Relaxed structures: Ag7Al

In Ag7Al, one Ag atom in 28 (site 3 of 4) was replaced by Zn, Au or Pb. All runs used one cell of 32 atoms, in which the atoms and the lattice relaxed.

Ag7Al (Pmmm), relaxed in r2SCAN (VASP):
{"group": "Pmmm", "cell": {"a": 2.922, "b": 5.85, "c": 7.96}, "sites": [["Ag", "1a", 0, 0, 0], ["Ag", "1c", 0, 0, 0.5], ["Ag", "1e", 0, 0.5, 0], ["Ag", "4v", 0.5, 0.2559, 0.2566], ["Al", "1g", 0, 0.5, 0.5]]}

Ag7Al (Pmmm), relaxed in PBEsol (VASP):
{"group": "Pmmm", "cell": {"a": 2.899, "b": 5.774, "c": 7.862}, "sites": [["Ag", "1a", 0, 0, 0], ["Ag", "1c", 0, 0, 0.5], ["Ag", "1e", 0, 0.5, 0], ["Ag", "4v", 0.5, 0.2551, 0.2557], ["Al", "1g", 0, 0.5, 0.5]]}

Zn substituting for Ag (site 3 of 4) in Ag7Al (Pmmm), 1 in 28, relaxed in r2SCAN (VASP):
{"group": "Fmmm", "cell": {"a": 11.644, "b": 11.711, "c": 15.864}, "sites": [["Ag", "4b", 0, 0, 0.5], ["Ag", "8c", 0, 0.25, 0.25], ["Ag", "8e", 0.25, 0.25, 0], ["Ag", "8f", 0.25, 0.25, 0.25], ["Ag", "8g", 0.2471, 0, 0], ["Ag", "8h", 0, 0.2471, 0], ["Ag", "32p", 0.1237, 0.1212, 0.1276], ["Ag", "32p", 0.1253, 0.1223, 0.3722], ["Al", "8d", 0.25, 0, 0.25], ["Al", "8i", 0, 0, 0.2515], ["Zn", "4a", 0, 0, 0]]}

Zn substituting for Ag (site 3 of 4) in Ag7Al (Pmmm), 1 in 28, relaxed in PBEsol (VASP):
{"group": "Fmmm", "cell": {"a": 11.559, "b": 11.562, "c": 15.67}, "sites": [["Ag", "4b", 0, 0, 0.5], ["Ag", "8d", 0.25, 0, 0.25], ["Ag", "8e", 0.25, 0.25, 0], ["Ag", "8f", 0.25, 0.25, 0.25], ["Ag", "8g", 0.2475, 0, 0], ["Ag", "8h", 0, 0.2475, 0], ["Ag", "32p", 0.1217, 0.1237, 0.1273], ["Ag", "32p", 0.1226, 0.1253, 0.3726], ["Al", "8c", 0, 0.25, 0.25], ["Al", "8i", 0, 0, 0.2515], ["Zn", "4a", 0, 0, 0]]}

Au substituting for Ag (site 3 of 4) in Ag7Al (Pmmm), 1 in 28, relaxed in r2SCAN (VASP):
{"group": "Fmmm", "cell": {"a": 11.686, "b": 11.691, "c": 15.941}, "sites": [["Ag", "4b", 0, 0, 0.5], ["Ag", "8d", 0.25, 0, 0.25], ["Ag", "8e", 0.25, 0.25, 0], ["Ag", "8f", 0.25, 0.25, 0.25], ["Ag", "8g", 0.2499, 0, 0.5], ["Ag", "8h", 0, 0.2499, 0.5], ["Ag", "32p", 0.122, 0.125, 0.1286], ["Ag", "32p", 0.1223, 0.1252, 0.3719], ["Al", "8c", 0, 0.25, 0.25], ["Al", "8i", 0, 0, 0.2512], ["Au", "4a", 0, 0, 0]]}

Au substituting for Ag (site 3 of 4) in Ag7Al (Pmmm), 1 in 28, relaxed in PBEsol (VASP):
{"group": "Fmmm", "cell": {"a": 11.543, "b": 11.593, "c": 15.738}, "sites": [["Ag", "4b", 0, 0, 0.5], ["Ag", "8d", 0.25, 0, 0.25], ["Ag", "8e", 0.25, 0.25, 0], ["Ag", "8f", 0.25, 0.25, 0.25], ["Ag", "8g", 0.2499, 0, 0.5], ["Ag", "8h", 0, 0.2498, 0.5], ["Ag", "32p", 0.1224, 0.125, 0.1281], ["Ag", "32p", 0.1226, 0.1251, 0.3723], ["Al", "8c", 0, 0.25, 0.25], ["Al", "8i", 0, 0, 0.2508], ["Au", "4a", 0, 0, 0]]}

Pb substituting for Ag (site 3 of 4) in Ag7Al (Pmmm), 1 in 28, relaxed in r2SCAN (VASP):
{"group": "Fmmm", "cell": {"a": 11.645, "b": 11.684, "c": 16.324}, "sites": [["Ag", "4b", 0, 0, 0.5], ["Ag", "8d", 0.25, 0, 0.25], ["Ag", "8e", 0.25, 0.25, 0], ["Ag", "8f", 0.25, 0.25, 0.25], ["Ag", "8g", 0.2444, 0, 0.5], ["Ag", "8h", 0, 0.2444, 0.5], ["Ag", "32p", 0.1223, 0.1245, 0.3713], ["Ag", "32p", 0.1244, 0.128, 0.1313], ["Al", "8c", 0, 0.25, 0.25], ["Al", "8i", 0, 0, 0.25], ["Pb", "4a", 0, 0, 0]]}

Pb substituting for Ag (site 3 of 4) in Ag7Al (Pmmm), 1 in 28, relaxed in PBEsol (VASP):
{"group": "Fmmm", "cell": {"a": 11.518, "b": 11.619, "c": 16.04}, "sites": [["Ag", "4b", 0, 0, 0.5], ["Ag", "8d", 0.25, 0, 0.25], ["Ag", "8e", 0.25, 0.25, 0], ["Ag", "8f", 0.25, 0.25, 0.25], ["Ag", "8g", 0.245, 0, 0.5], ["Ag", "8h", 0, 0.2449, 0.5], ["Ag", "32p", 0.1225, 0.1244, 0.3718], ["Ag", "32p", 0.1249, 0.1281, 0.1307], ["Al", "8c", 0, 0.25, 0.25], ["Al", "8i", 0, 0, 0.2502], ["Pb", "4a", 0, 0, 0]]}
